Relaxed structures: TiTaO4

In TiTaO4, every O atom was replaced by S or Se. Each began in the structure of TiTaO4, and the atoms and the lattice relaxed within its symmetry.

TiTaSe4 (Cmmm), relaxed in PBEsol (VASP):
{"group": "Cmmm", "cell": {"a": 8.734, "b": 8.885, "c": 3.457}, "sites": [["Se", "4g", 0.2027, 0.5, 0], ["Se", "4j", 0, 0.2067, 0.5], ["Ta", "2a", 0, 0, 0], ["Ti", "2c", 0, 0.5, 0.5]]}
